TiFeSn (P63/mmc)

This crystal was derived from MnFeGe (P63/mmc) by replacing Mn by Ti, then replacing Ge by Sn.

VASP relaxed the cell in PBEsol, with PBE PAW potentials (Ti_sv, Fe, Sn_d), a 500 eV cutoff, Gaussian smearing of 0.1 eV. That geometry also served for r2SCAN (GPAW) and SCAN+rVV10 (VASP). A copy was also relaxed with the machine-learned potential PET-OMat-S.

Computing times, on virtual CPUs of a shared Intel Xeon server
Method | k-points | One run
PBEsol (VASP) | 10×10×7 | not given
r2SCAN (GPAW) | 10×10×7 | 2.3 min on 6 CPUs
SCAN+rVV10 (VASP) | 10×10×7 | not given
RPA@r2SCAN (VASP) | n/a | not given
PET-OMat-S | n/a | under 1 s on 1 CPU
One run is the wall time to compute the 6-atom cell from scratch, at fixed geometry with those k-points, plus any analysis of its bands, orbitals and charges, which differs between methods. The RPA's time for a cell covers about twenty starts of its program, on the primitive cell and several k-meshes, which count as one run.

A machine-learned potential finds that this structure, once disturbed, distorts and gains at least 44 meV per atom. The properties listed below are for a state with no moment on Fe. Bulk TiFeSn was computed without spin, since parallel spins gain little or nothing in it. At its relaxed geometry under PBEsol, an antiparallel start keeps its moments and ends about 15 meV per magnetic atom lower, which may be the k-mesh's error, so whether it is magnetic is left open. SCAN+rVV10 is the meta-GGA SCAN with nonlocal correlation for dispersion forces. The density of states is a broadened average over interpolated bands, and can be 20% or more from the value at the Fermi level itself.

The crystal is hexagonal, P63/mmc (No. 194), with a = 4.405 Å, c = 5.381 Å. Its sites are Ti 2a (0, 0, 0); Fe 2c (1/3, 2/3, 1/4); Sn 2d (2/3, 1/3, 1/4).

At 0 K, PET-OMat-S finds it unstable, with imaginary vibration at the zone centre (down to 101i cm⁻¹). The RPA's numerical error is about 5 meV per atom in a crystal with a clear gap and 15 in one without, or at times three times that, so it doesn't resolve smaller differences. Its formation energies count from magnetic elements whose own energies can be 0.1 to 0.2 eV per atom off. In RPA@r2SCAN (VASP), at the PBEsol geometry and so with some strain energy, this crystal's formation energy from the elements is −0.200 eV/atom.

Property | PBEsol | PET-OMat-S | r2SCAN | SCAN+rVV10
Formation energy (eV/atom) | −0.245 | −0.165 | n/a | n/a
Volume per atom (Å³) | 15.07 | 16.12 | n/a | n/a
Density of states at E_F (states/eV per atom) | 0.94 | n/a | 0.81 | 0.76

It has no band gap in PBEsol, and the states at the Fermi level are mainly Fe d and Ti d.